Relaxed structures: Co3AgCu

In Co3AgCu, one Cu atom in 8 (site 2 of 2) was replaced by Mg or Au. All runs used one cell of 40 atoms, in which the atoms and the lattice relaxed.

Co3AgCu (Pm), spin-polarized, relaxed in PBEsol:
{"group": "Pm", "cell": {"a": 2.553, "b": 4.16, "c": 11.307, "beta": 96.45}, "sites": [["Ag", "1b", 0.0618, 0.5, 0.1252], ["Ag", "1b", 0.6723, 0.5, 0.3444], ["Co", "1a", 0.1326, 0, 0.2638], ["Co", "1a", 0.5233, 0, 0.0478], ["Co", "1a", 0.7397, 0, 0.4782], ["Co", "1a", 0.9342, 0, 0.8684], ["Co", "1b", 0.2732, 0.5, 0.546], ["Co", "1b", 0.4595, 0.5, 0.9199], ["Cu", "1a", 0.3365, 0, 0.6725], ["Cu", "1b", 0.8669, 0.5, 0.7338]]}

Mg substituting for Cu (site 2 of 2) in Co3AgCu (Pm), 1 in 8, spin-polarized, relaxed in PBEsol:
40
Lattice="4.1719 5.1204 -0.0018 -4.1719 5.1204 -0.0018 0 -1.2841 11.2837" pbc="T T T"
Co -2.086 3.802 0.846
Co -2.086 6.434 0.846
Co 2.086 3.83 0.894
Co 2.086 6.406 0.894
Co 0.055 5.119 1.448
Co -0.055 -0.001 1.45
Co 0 2.56 1.484
Co 0 7.68 1.482
Cu -2.086 2.533 2.996
Cu 2.086 2.585 2.996
Mg -2.086 5.119 3.01
Cu 2.086 5.119 3.004
Cu -0.031 1.304 3.717
Cu 0.032 3.815 3.716
Cu 0.031 6.425 3.715
Cu -0.032 8.936 3.714
Co 2.086 3.837 5.137
Co 2.086 6.402 5.137
Co -2.086 3.775 5.164
Co -2.086 6.464 5.164
Co 0.013 0 5.874
Co 0 2.559 5.925
Co -0.013 5.121 5.872
Co 0 7.68 5.923
Ag -2.086 2.554 7.427
Ag 2.086 2.567 7.428
Ag -2.086 5.118 7.387
Ag 2.086 5.118 7.385
Co 0.001 1.271 8.294
Co 0 3.852 8.307
Co -0.001 6.391 8.292
Co 0 8.972 8.305
Ag -2.086 6.397 9.847
Ag 2.086 6.387 9.847
Ag -2.086 3.834 9.864
Ag 2.086 3.835 9.878
Co 0.002 0.002 10.736
Co -0.002 2.545 10.732
Co -0.002 5.123 10.734
Co 0.002 7.665 10.73

Mg substituting for Cu (site 2 of 2) in Co3AgCu (Pm), 1 in 8, spin-polarized, relaxed in r2SCAN:
40
Lattice="4.2396 5.1798 0.0132 -4.2396 5.1798 0.0132 0 -1.2658 11.4248" pbc="T T T"
Co -2.12 3.871 0.925
Co -2.12 6.506 0.93
Co 2.12 3.866 0.952
Co 2.12 6.498 0.966
Co -0.058 -0.003 1.404
Co 0.058 5.177 1.417
Co -0.001 2.591 1.459
Co 0.001 7.771 1.472
Cu -2.12 2.57 3.078
Cu 2.12 2.625 3.077
Mg -2.12 5.187 3.132
Cu 2.12 5.183 3.086
Cu -0.044 1.322 3.697
Cu 0.04 3.849 3.71
Cu 0.044 6.501 3.71
Cu -0.04 9.029 3.723
Co 2.12 3.918 5.246
Co -2.12 3.798 5.299
Co 2.12 6.489 5.252
Co -2.12 6.606 5.297
Co 0.023 -0.008 5.852
Co -0.005 2.565 5.946
Co -0.023 5.172 5.865
Co 0.005 7.745 5.959
Ag -2.12 5.214 7.504
Ag 2.12 5.21 7.513
Ag -2.12 2.612 7.566
Ag 2.12 2.635 7.563
Co -0.001 1.309 8.45
Co -0.007 3.932 8.467
Co 0.001 6.488 8.463
Co 0.007 9.112 8.48
Ag -2.12 3.923 10.031
Ag 2.12 3.924 10.04
Ag -2.12 6.511 10.019
Ag 2.12 6.505 10.028
Co 0 0.04 10.858
Co 0.003 2.617 10.853
Co 0 5.22 10.872
Co -0.003 7.797 10.866

Au substituting for Cu (site 2 of 2) in Co3AgCu (Pm), 1 in 8, spin-polarized, relaxed in PBEsol:
40
Lattice="4.1784 5.1304 -0.0013 -4.1784 5.1304 -0.0013 0 -1.2856 11.2776" pbc="T T T"
Co -2.089 3.787 0.841
Co -2.089 6.471 0.839
Co 2.089 3.845 0.888
Co 2.089 6.411 0.888
Co -0.03 -0.001 1.448
Co 0.03 5.13 1.446
Co 0 2.565 1.471
Co 0 7.695 1.469
Cu -2.089 2.518 2.994
Cu 2.089 2.611 2.994
Au -2.089 5.13 3
Cu 2.089 5.13 3.003
Cu -0.041 1.305 3.723
Cu 0.041 3.825 3.723
Cu 0.041 6.436 3.722
Cu -0.041 8.955 3.721
Co 2.089 3.843 5.146
Co 2.089 6.417 5.146
Co -2.089 3.78 5.16
Co -2.089 6.48 5.16
Co -0.004 0 5.901
Co 0 2.564 5.925
Co 0.004 5.131 5.9
Co 0 7.695 5.924
Ag -2.089 2.562 7.425
Ag 2.089 2.571 7.424
Ag -2.089 5.128 7.382
Ag 2.089 5.128 7.398
Co 0.002 1.274 8.282
Co -0.002 3.858 8.298
Co -0.002 6.404 8.281
Co 0.002 8.988 8.297
Ag -2.089 6.411 9.837
Ag 2.089 6.402 9.841
Ag -2.089 3.844 9.865
Ag 2.089 3.843 9.87
Co 0 0.002 10.719
Co 0 2.553 10.716
Co 0 5.133 10.717
Co 0 7.683 10.715

Au substituting for Cu (site 2 of 2) in Co3AgCu (Pm), 1 in 8, spin-polarized, relaxed in r2SCAN:
40
Lattice="4.2462 5.1701 0.0185 -4.2462 5.1701 0.0185 0 -1.252 11.4489" pbc="T T T"
Co -2.123 3.822 0.903
Co -2.123 6.538 0.909
Co 2.123 3.887 0.96
Co 2.123 6.472 0.973
Co -0.027 0 1.417
Co 0.027 5.171 1.435
Co -0.002 2.587 1.451
Co 0.002 7.757 1.469
Cu -2.123 2.546 3.083
Cu 2.123 2.64 3.078
Au -2.123 5.178 3.099
Cu 2.123 5.177 3.095
Cu -0.051 1.31 3.732
Cu 0.048 3.845 3.742
Cu 0.051 6.481 3.75
Cu -0.048 9.015 3.761
Co -2.123 3.807 5.277
Co 2.123 3.938 5.263
Co 2.123 6.469 5.279
Co -2.123 6.59 5.277
Co -0.037 -0.022 5.939
Co -0.009 2.556 5.969
Co 0.037 5.148 5.957
Co 0.009 7.726 5.988
Ag -2.123 5.215 7.504
Ag -2.123 2.625 7.568
Ag 2.123 2.639 7.555
Ag 2.123 5.214 7.575
Co 0.01 1.324 8.467
Co -0.007 3.922 8.491
Co -0.01 6.495 8.486
Co 0.007 9.093 8.509
Ag -2.123 3.934 10.045
Ag -2.123 6.52 10.034
Ag 2.123 6.51 10.048
Ag 2.123 3.93 10.065
Co 0.005 0.055 10.877
Co -0.003 2.628 10.885
Co -0.005 5.225 10.896
Co 0.003 7.798 10.904
